Relaxed structures: Sn6STe5

Hydrostatic pressure was applied to Sn6STe5. The atoms and the lattice relaxed at each pressure.

Sn6STe5 (P-3m1), relaxed in optB88-vdW (VASP):
{"group": "P-3m1", "cell": {"a": 4.467, "c": 21.863}, "sites": [["S", "1b", 0, 0, 0.5], ["Sn", "2c", 0, 0, 0.2587], ["Sn", "2d", "1/3", "2/3", 0.4314], ["Sn", "2d", "1/3", "2/3", 0.9138], ["Te", "1a", 0, 0, 0], ["Te", "2d", "1/3", "2/3", 0.1722], ["Te", "2d", "1/3", "2/3", 0.6552]]}

Sn6STe5 (P-3m1), relaxed in SG4 (VASP):
{"group": "P-3m1", "cell": {"a": 4.362, "c": 21.285}, "sites": [["S", "1b", 0, 0, 0.5], ["Sn", "2c", 0, 0, 0.2595], ["Sn", "2d", "1/3", "2/3", 0.433], ["Sn", "2d", "1/3", "2/3", 0.9135], ["Te", "1a", 0, 0, 0], ["Te", "2d", "1/3", "2/3", 0.1728], ["Te", "2d", "1/3", "2/3", 0.6537]]}

Sn6STe5 (P-3m1), at 1 GPa, relaxed in r2SCAN (our DFT code):
{"group": "P-3m1", "cell": {"a": 4.41, "c": 21.563}, "sites": [["S", "1b", 0, 0, 0.5], ["Sn", "2c", 0, 0, 0.2587], ["Sn", "2d", "1/3", "2/3", 0.4314], ["Sn", "2d", "1/3", "2/3", 0.9138], ["Te", "1a", 0, 0, 0], ["Te", "2d", "1/3", "2/3", 0.1722], ["Te", "2d", "1/3", "2/3", 0.655]]}

Sn6STe5 (P-3m1), at 1 GPa, relaxed in PBEsol (our DFT code):
{"group": "P-3m1", "cell": {"a": 4.354, "c": 21.275}, "sites": [["S", "1b", 0, 0, 0.5], ["Sn", "2c", 0, 0, 0.2592], ["Sn", "2d", "1/3", "2/3", 0.4324], ["Sn", "2d", "1/3", "2/3", 0.9136], ["Te", "1a", 0, 0, 0], ["Te", "2d", "1/3", "2/3", 0.1727], ["Te", "2d", "1/3", "2/3", 0.6542]]}

Sn6STe5 (P-3m1), at 1 GPa, relaxed in optB88-vdW (VASP):
{"group": "P-3m1", "cell": {"a": 4.435, "c": 21.7}, "sites": [["S", "1b", 0, 0, 0.5], ["Sn", "2c", 0, 0, 0.2588], ["Sn", "2d", "1/3", "2/3", 0.4316], ["Sn", "2d", "1/3", "2/3", 0.9137], ["Te", "1a", 0, 0, 0], ["Te", "2d", "1/3", "2/3", 0.1723], ["Te", "2d", "1/3", "2/3", 0.655]]}

Sn6STe5 (P-3m1), at 1 GPa, relaxed in SG4 (VASP):
{"group": "P-3m1", "cell": {"a": 4.336, "c": 21.136}, "sites": [["S", "1b", 0, 0, 0.5], ["Sn", "2c", 0, 0, 0.2597], ["Sn", "2d", "1/3", "2/3", 0.4332], ["Sn", "2d", "1/3", "2/3", 0.9135], ["Te", "1a", 0, 0, 0], ["Te", "2d", "1/3", "2/3", 0.173], ["Te", "2d", "1/3", "2/3", 0.6535]]}

Sn6STe5 (P-3m1), at 1 GPa, relaxed in HSE06 (VASP):
{"group": "P-3m1", "cell": {"a": 4.402, "c": 21.573}, "sites": [["S", "1b", 0, 0, 0.5], ["Sn", "2c", 0, 0, 0.2585], ["Sn", "2d", "1/3", "2/3", 0.431], ["Sn", "2d", "1/3", "2/3", 0.9139], ["Te", "1a", 0, 0, 0], ["Te", "2d", "1/3", "2/3", 0.172], ["Te", "2d", "1/3", "2/3", 0.6557]]}

Sn6STe5 (P-3m1), at 2 GPa, relaxed in r2SCAN (our DFT code):
{"group": "P-3m1", "cell": {"a": 4.381, "c": 21.421}, "sites": [["S", "1b", 0, 0, 0.5], ["Sn", "2c", 0, 0, 0.2588], ["Sn", "2d", "1/3", "2/3", 0.4315], ["Sn", "2d", "1/3", "2/3", 0.9137], ["Te", "1a", 0, 0, 0], ["Te", "2d", "1/3", "2/3", 0.1724], ["Te", "2d", "1/3", "2/3", 0.6548]]}

Sn6STe5 (P-3m1), at 2 GPa, relaxed in PBEsol (our DFT code):
{"group": "P-3m1", "cell": {"a": 4.33, "c": 21.129}, "sites": [["S", "1b", 0, 0, 0.5], ["Sn", "2c", 0, 0, 0.2594], ["Sn", "2d", "1/3", "2/3", 0.4327], ["Sn", "2d", "1/3", "2/3", 0.9136], ["Te", "1a", 0, 0, 0], ["Te", "2d", "1/3", "2/3", 0.1728], ["Te", "2d", "1/3", "2/3", 0.6539]]}

Sn6STe5 (P-3m1), at 2 GPa, relaxed in optB88-vdW (VASP):
{"group": "P-3m1", "cell": {"a": 4.406, "c": 21.554}, "sites": [["S", "1b", 0, 0, 0.5], ["Sn", "2c", 0, 0, 0.2589], ["Sn", "2d", "1/3", "2/3", 0.4317], ["Sn", "2d", "1/3", "2/3", 0.9137], ["Te", "1a", 0, 0, 0], ["Te", "2d", "1/3", "2/3", 0.1724], ["Te", "2d", "1/3", "2/3", 0.6548]]}

Sn6STe5 (P-3m1), at 2 GPa, relaxed in SG4 (VASP):
{"group": "P-3m1", "cell": {"a": 4.313, "c": 20.996}, "sites": [["S", "1b", 0, 0, 0.5], ["Sn", "2c", 0, 0, 0.2598], ["Sn", "2d", "1/3", "2/3", 0.4335], ["Sn", "2d", "1/3", "2/3", 0.9134], ["Te", "1a", 0, 0, 0], ["Te", "2d", "1/3", "2/3", 0.1731], ["Te", "2d", "1/3", "2/3", 0.6532]]}

Sn6STe5 (P-3m1), at 2 GPa, relaxed in HSE06 (VASP):
{"group": "P-3m1", "cell": {"a": 4.361, "c": 21.396}, "sites": [["S", "1b", 0, 0, 0.5], ["Sn", "2c", 0, 0, 0.2587], ["Sn", "2d", "1/3", "2/3", 0.4316], ["Sn", "2d", "1/3", "2/3", 0.9138], ["Te", "1a", 0, 0, 0], ["Te", "2d", "1/3", "2/3", 0.1723], ["Te", "2d", "1/3", "2/3", 0.6551]]}

Sn6STe5 (P-3m1), at 3 GPa, relaxed in r2SCAN (our DFT code):
{"group": "P-3m1", "cell": {"a": 4.355, "c": 21.295}, "sites": [["S", "1b", 0, 0, 0.5], ["Sn", "2c", 0, 0, 0.2589], ["Sn", "2d", "1/3", "2/3", 0.4317], ["Sn", "2d", "1/3", "2/3", 0.9137], ["Te", "1a", 0, 0, 0], ["Te", "2d", "1/3", "2/3", 0.1725], ["Te", "2d", "1/3", "2/3", 0.6546]]}

Sn6STe5 (P-3m1), at 3 GPa, relaxed in PBEsol (our DFT code):
{"group": "P-3m1", "cell": {"a": 4.307, "c": 21.001}, "sites": [["S", "1b", 0, 0, 0.5], ["Sn", "2c", 0, 0, 0.2595], ["Sn", "2d", "1/3", "2/3", 0.4329], ["Sn", "2d", "1/3", "2/3", 0.9135], ["Te", "1a", 0, 0, 0], ["Te", "2d", "1/3", "2/3", 0.1729], ["Te", "2d", "1/3", "2/3", 0.6537]]}

Sn6STe5 (P-3m1), at 3 GPa, relaxed in optB88-vdW (VASP):
{"group": "P-3m1", "cell": {"a": 4.38, "c": 21.415}, "sites": [["S", "1b", 0, 0, 0.5], ["Sn", "2c", 0, 0, 0.259], ["Sn", "2d", "1/3", "2/3", 0.4319], ["Sn", "2d", "1/3", "2/3", 0.9137], ["Te", "1a", 0, 0, 0], ["Te", "2d", "1/3", "2/3", 0.1725], ["Te", "2d", "1/3", "2/3", 0.6546]]}

Sn6STe5 (P-3m1), at 3 GPa, relaxed in SG4 (VASP):
{"group": "P-3m1", "cell": {"a": 4.291, "c": 20.868}, "sites": [["S", "1b", 0, 0, 0.5], ["Sn", "2c", 0, 0, 0.26], ["Sn", "2d", "1/3", "2/3", 0.4338], ["Sn", "2d", "1/3", "2/3", 0.9133], ["Te", "1a", 0, 0, 0], ["Te", "2d", "1/3", "2/3", 0.1732], ["Te", "2d", "1/3", "2/3", 0.653]]}

Sn6STe5 (P-3m1), at 3 GPa, relaxed in HSE06 (our DFT code):
{"group": "P-3m1", "cell": {"a": 4.344, "c": 21.184}, "sites": [["S", "1b", 0, 0, 0.5], ["Sn", "2c", 0, 0, 0.2589], ["Sn", "2d", "1/3", "2/3", 0.4318], ["Sn", "2d", "1/3", "2/3", 0.9137], ["Te", "1a", 0, 0, 0], ["Te", "2d", "1/3", "2/3", 0.1724], ["Te", "2d", "1/3", "2/3", 0.6547]]}

Sn6STe5 (P-3m1), at 4 GPa, relaxed in r2SCAN (our DFT code):
{"group": "P-3m1", "cell": {"a": 4.329, "c": 21.194}, "sites": [["S", "1b", 0, 0, 0.5], ["Sn", "2c", 0, 0, 0.2591], ["Sn", "2d", "1/3", "2/3", 0.4319], ["Sn", "2d", "1/3", "2/3", 0.9137], ["Te", "1a", 0, 0, 0], ["Te", "2d", "1/3", "2/3", 0.1726], ["Te", "2d", "1/3", "2/3", 0.6544]]}

Sn6STe5 (P-3m1), at 4 GPa, relaxed in PBEsol (our DFT code):
{"group": "P-3m1", "cell": {"a": 4.286, "c": 20.872}, "sites": [["S", "1b", 0, 0, 0.5], ["Sn", "2c", 0, 0, 0.2596], ["Sn", "2d", "1/3", "2/3", 0.4331], ["Sn", "2d", "1/3", "2/3", 0.9135], ["Te", "1a", 0, 0, 0], ["Te", "2d", "1/3", "2/3", 0.1729], ["Te", "2d", "1/3", "2/3", 0.6535]]}

Sn6STe5 (P-3m1), at 4 GPa, relaxed in optB88-vdW (VASP):
{"group": "P-3m1", "cell": {"a": 4.355, "c": 21.296}, "sites": [["S", "1b", 0, 0, 0.5], ["Sn", "2c", 0, 0, 0.2591], ["Sn", "2d", "1/3", "2/3", 0.4321], ["Sn", "2d", "1/3", "2/3", 0.9136], ["Te", "1a", 0, 0, 0], ["Te", "2d", "1/3", "2/3", 0.1726], ["Te", "2d", "1/3", "2/3", 0.6544]]}

Sn6STe5 (P-3m1), at 4 GPa, relaxed in SG4 (VASP):
{"group": "P-3m1", "cell": {"a": 4.273, "c": 20.731}, "sites": [["S", "1b", 0, 0, 0.5], ["Sn", "2c", 0, 0, 0.2601], ["Sn", "2d", "1/3", "2/3", 0.434], ["Sn", "2d", "1/3", "2/3", 0.9133], ["Te", "1a", 0, 0, 0], ["Te", "2d", "1/3", "2/3", 0.1733], ["Te", "2d", "1/3", "2/3", 0.6528]]}

Sn6STe5 (P-3m1), at 4 GPa, relaxed in HSE06 (our DFT code):
{"group": "P-3m1", "cell": {"a": 4.32, "c": 21.064}, "sites": [["S", "1b", 0, 0, 0.5], ["Sn", "2c", 0, 0, 0.259], ["Sn", "2d", "1/3", "2/3", 0.432], ["Sn", "2d", "1/3", "2/3", 0.9137], ["Te", "1a", 0, 0, 0], ["Te", "2d", "1/3", "2/3", 0.1725], ["Te", "2d", "1/3", "2/3", 0.6545]]}
